Relaxed structures: FeMoO4Cl

Sheets with different numbers of (001) layers were taken from layered FeMoO4Cl, stacked as in the bulk. Each sheet stands free in vacuum, and its atoms and in-plane lattice relaxed.

FeMoO4Cl (P4/nmm), spin-polarized, not the ground state, relaxed in r2SCAN+rVV10 (VASP):
{"group": "P4/nmm", "origin": 2, "cell": {"a": 6.66, "c": 5.236}, "sites": [["Cl", "2c", 0.25, 0.25, 0.3006], ["Fe", "2c", 0.25, 0.25, 0.722], ["Mo", "2a", 0.25, 0.75, 0], ["O", "8i", 0.036, 0.75, 0.1993]]}

FeMoO4Cl (P4/nmm), spin-polarized, not the ground state, relaxed in rev-vdW-DF2 (VASP):
{"group": "P4/nmm", "origin": 2, "cell": {"a": 6.694, "c": 5.35}, "sites": [["Cl", "2c", 0.25, 0.25, 0.3098], ["Fe", "2c", 0.25, 0.25, 0.7208], ["Mo", "2a", 0.25, 0.75, 0], ["O", "8i", 0.0355, 0.75, 0.1955]]}

FeMoO4Cl (P4/nmm), spin-polarized, not the ground state, relaxed in optB88-vdW (SIESTA):
{"group": "P4/nmm", "origin": 2, "cell": {"a": 6.73, "c": 5.291}, "sites": [["Cl", "2c", 0.25, 0.25, 0.301], ["Fe", "2c", 0.25, 0.25, 0.7215], ["Mo", "2a", 0.25, 0.75, 0], ["O", "8i", 0.0362, 0.75, 0.2014]]}

A sheet of FeMoO4Cl (P4/nmm), 1 layer, spin-polarized, not the ground state, relaxed in r2SCAN+rVV10 (VASP):
14
Lattice="6.6574 0 0 0 6.6574 0 0 0 20.3367" pbc="T T F"
Cl 0 3.329 6.449
Fe 0 3.329 8.586
O 0 1.441 9.15
O 1.888 3.329 9.15
O 4.769 3.329 9.15
O 0 5.217 9.15
Mo 0 0 10.168
Mo 3.329 3.329 10.168
O 1.441 0 11.187
O 5.217 0 11.187
O 3.329 1.888 11.187
O 3.329 4.769 11.187
Fe 3.329 0 11.75
Cl 3.329 0 13.888

A sheet of FeMoO4Cl (P4/nmm), 1 layer, spin-polarized, not the ground state, relaxed in rev-vdW-DF2 (VASP):
14
Lattice="6.6988 0 0 0 6.6988 0 0 0 20.3367" pbc="T T F"
Cl 0 3.349 6.442
Fe 0 3.349 8.589
O 0 1.448 9.143
O 1.901 3.349 9.143
O 4.797 3.349 9.143
O 0 5.251 9.143
Mo 0 0 10.168
Mo 3.349 3.349 10.168
O 1.448 0 11.194
O 5.251 0 11.194
O 3.349 1.901 11.194
O 3.349 4.797 11.194
Fe 3.349 0 11.748
Cl 3.349 0 13.894

A sheet of FeMoO4Cl (P4/nmm), 1 layer, spin-polarized, not the ground state, relaxed in optB88-vdW (SIESTA):
14
Lattice="6.7339 0 0 0 6.7339 0 0 0 20.3367" pbc="T T F"
Cl 0 3.367 6.437
Fe 0 3.367 8.602
O 0 1.454 9.129
O 1.913 3.367 9.129
O 4.821 3.367 9.129
O 0 5.28 9.129
Mo 0 0 10.168
Mo 3.367 3.367 10.168
O 1.454 0 11.208
O 5.28 0 11.208
O 3.367 1.913 11.208
O 3.367 4.821 11.208
Fe 3.367 0 11.735
Cl 3.367 0 13.9

A sheet of FeMoO4Cl (P4/nmm), 2 layers, spin-polarized, not the ground state, relaxed in r2SCAN+rVV10 (VASP):
28
Lattice="6.6518 0 0 0 6.6518 0 0 0 25.7247" pbc="T T F"
Cl 0 3.326 6.481
Fe 0 3.326 8.621
O 0 1.418 9.135
O 1.907 3.326 9.135
O 4.744 3.326 9.135
O 0 5.233 9.135
Mo 0 0 10.178
Mo 3.326 3.326 10.178
O 1.449 0 11.194
O 5.203 0 11.194
O 3.326 1.877 11.194
O 3.326 4.775 11.194
Fe 3.326 0 11.702
Cl 0 3.326 11.829
Cl 3.326 0 13.896
Fe 0 3.326 14.023
O 0 1.449 14.53
O 1.877 3.326 14.53
O 4.775 3.326 14.53
O 0 5.203 14.53
Mo 0 0 15.547
Mo 3.326 3.326 15.547
O 1.418 0 16.589
O 5.233 0 16.589
O 3.326 1.907 16.589
O 3.326 4.744 16.589
Fe 3.326 0 17.103
Cl 3.326 0 19.243

A sheet of FeMoO4Cl (P4/nmm), 2 layers, spin-polarized, not the ground state, relaxed in rev-vdW-DF2 (VASP):
28
Lattice="6.6923 0 0 0 6.6923 0 0 0 25.7247" pbc="T T F"
Cl 0 3.346 6.429
Fe 0 3.346 8.577
O 0 1.43 9.094
O 1.916 3.346 9.094
O 4.776 3.346 9.094
O 0 5.263 9.094
Mo 0 0 10.14
Mo 3.346 3.346 10.14
O 1.455 0 11.163
O 5.237 0 11.163
O 3.346 1.891 11.163
O 3.346 4.801 11.163
Fe 3.346 0 11.674
Cl 0 3.346 11.859
Cl 3.346 0 13.866
Fe 0 3.346 14.051
O 0 1.455 14.561
O 1.891 3.346 14.561
O 4.801 3.346 14.561
O 0 5.237 14.561
Mo 0 0 15.585
Mo 3.346 3.346 15.585
O 1.43 0 16.63
O 5.263 0 16.63
O 3.346 1.916 16.63
O 3.346 4.776 16.63
Fe 3.346 0 17.148
Cl 3.346 0 19.296

A sheet of FeMoO4Cl (P4/nmm), 2 layers, spin-polarized, not the ground state, relaxed in optB88-vdW (SIESTA):
28
Lattice="6.7298 0 0 0 6.7298 0 0 0 25.7247" pbc="T T F"
Cl 0 3.365 6.468
Fe 0 3.365 8.635
O 0 1.433 9.12
O 1.932 3.365 9.12
O 4.798 3.365 9.12
O 0 5.297 9.12
Mo 0 0 10.184
Mo 3.365 3.365 10.184
O 1.46 0 11.224
O 5.269 0 11.224
O 3.365 1.905 11.224
O 3.365 4.825 11.224
Fe 3.365 0 11.698
Cl 0 3.365 11.812
Cl 3.365 0 13.912
Fe 0 3.365 14.026
O 0 1.46 14.501
O 1.905 3.365 14.501
O 4.825 3.365 14.501
O 0 5.269 14.501
Mo 0 0 15.541
Mo 3.365 3.365 15.541
O 1.433 0 16.605
O 5.297 0 16.605
O 3.365 1.932 16.605
O 3.365 4.798 16.605
Fe 3.365 0 17.09
Cl 3.365 0 19.257
